Au2CdGeS3Se (Cm)

Au2CdGeS3Se was derived from Cu2CdGeS3Se (Cm) by replacing Cu by Au.

Structure relaxed by HSE06 in our DFT code. Relaxed separately: r2SCAN (our DFT code) and the machine-learned potential PET-OMat-S.

Computing times, on virtual CPUs of a shared AMD EPYC server
Method | k-points | One run
HSE06 (our DFT code) | 3×3×3 | 1.7 min on 1 CPU
r2SCAN (our DFT code) | 6×6×5 | 2.4 min on 1 CPU
SCAN+rVV10 (VASP) | 6×6×5 | not given
SCAN (GPAW) | 6×6×5 | not given
HSEsol (our DFT code) | 3×3×3 | 90 s on 1 CPU
PET-OMat-S | n/a | under 1 s on 1 CPU
One run is the wall time to compute the 8-atom cell from scratch, at fixed geometry with those k-points, plus any analysis of its bands, orbitals and charges, which differs between methods. Semilocal runs correct the energies, forces and stresses of HSE06 (our DFT code) and HSEsol (our DFT code) for a coarse k-mesh, and a single run's time leaves them out.

The formation energy's elemental references include the S8 molecule. The HSE06 k-mesh is coarse, which can put its gap about 0.05 eV off.

The crystal is monoclinic (Cm). Its primitive cell in POSCAR format:
Au2CdGeS3Se
1.0
4.1093 -3.9762 -0.073
4.1093 3.9762 -0.073
-4.1427 0 5.9909
S Au Ge Se Cd
3 2 1 1 1
Direct
0.8387 0.8387 0.6959
0.1144 0.66 0.2693
0.66 0.1144 0.2693
0.8645 0.2582 0.9795
0.2582 0.8645 0.9795
0.9643 0.9643 0.488
0.3161 0.3161 0.7517
0.4308 0.4308 0.4852

At 0 K, HSE06 finds it unstable against strain.

Property | Method and value
Band gap (eV) | HSE06 gives 1.17, r2SCAN gives 0.69
Formation energy (eV/atom) | HSE06 gives −0.279, r2SCAN gives −0.291, PET-OMat-S gives −0.226
Volume per atom (Å³) | HSE06 gives 24.17, r2SCAN gives 23.84, PET-OMat-S gives 24.94
Harmonic-mean electron mass (m_e) | HSE06 gives 0.320, r2SCAN gives 0.366
Harmonic-mean hole mass (m_e) | HSE06 gives 0.48, r2SCAN gives 0.45
Highest TO phonon at Γ (cm⁻¹) | PET-OMat-S gives 361

In HSE06 the gap is indirect. PBEsol in our DFT code disagrees on the band gap, giving 0.25 eV. PBEsol+D3(BJ) in the program VASP disagrees on the band gap, giving 0.33 eV.